Computed properties of PdAgCuS4 (Imma)

PdAgCuS4 was built from PdAgCuO4 (Imma) by replacing O by S.

Structure relaxed by r2SCAN in the program VASP. Relaxed separately: PBEsol (GPAW), the machine-learned potential MACE-MPA-0 and BEEF-vdW (VASP).

Computing times, on virtual CPUs of a shared Intel Xeon server
Method | k-points | One run
r2SCAN (VASP) | 7×7×7 | not given
PBEsol (GPAW) | 7×7×7 | 6 min on 8 CPUs
BEEF-vdW (VASP) | 7×7×7 | not given
MACE-MPA-0 | n/a | under 1 s on 1 CPU
PBEsol+DMFT (w2dynamics) | 6×6×6 | not given
One run is the wall time to compute the 14-atom cell from scratch, at fixed geometry with those k-points, plus any analysis of its bands, orbitals and charges, which differs between methods. DMFT's k-points and times are for primitive cells, which can have fewer atoms, and one run covers its bands and all the iterations of its loop.

The formation energy's elemental references include the S8 molecule. BEEF-vdW is a GGA with nonlocal correlation for dispersion forces, fitted with surface chemistry in mind. The density of states is a broadened average over interpolated bands, and can be 20% or more from the value at the Fermi level itself.

The crystal is orthorhombic (Imma). Its primitive cell in POSCAR format:
PdAgCuS4
1.0
-3.3508 3.5488 5.497
3.3508 -3.5488 5.497
3.3508 3.5488 -5.497
S Cu Pd Ag
8 2 2 2
Direct
0.755 0.2163 0.5387
0.245 0.7837 0.4613
0.1776 0.2163 0.9613
0.8224 0.7837 0.0387
0.7494 0.2385 0.9891
0.2506 0.7615 0.0109
0.7494 0.7602 0.5109
0.2506 0.2398 0.4891
0 0.5 0
0 0 0.5
0.5 0 0.5
0 0 0
0.4115 0.6615 0.75
0.5885 0.3385 0.25

Property | r2SCAN | PBEsol | MACE-MPA-0 | BEEF-vdW
Formation energy (eV/atom) | −0.165 | −0.149 | −0.061 | −0.084
Volume per atom (Å³) | 18.68 | 18.08 | 19.20 | 19.61
Density of states within 0.4 eV of E_F (states/eV per atom) | 0.44 | 0.53 | n/a | 0.53

It has no band gap in r2SCAN, and the states at the Fermi level are mainly S p and Cu d. Dynamical mean-field theory (PBEsol+DMFT in w2dynamics; U = 9.4 eV and J = 0.98 eV on Cu d; U = 5.2 eV and J = 0.7 eV on Pd d; a static U of 3 eV on S p) describes the paramagnet at 600 K. Such results depend on U and J, and some true Mott insulators stay metals. The paramagnet is a Fermi liquid. It has a mass enhancement of 1.0 and no large unscreened d moment.

At 0 K, MACE-MPA-0 finds almost no stiffness against one strain.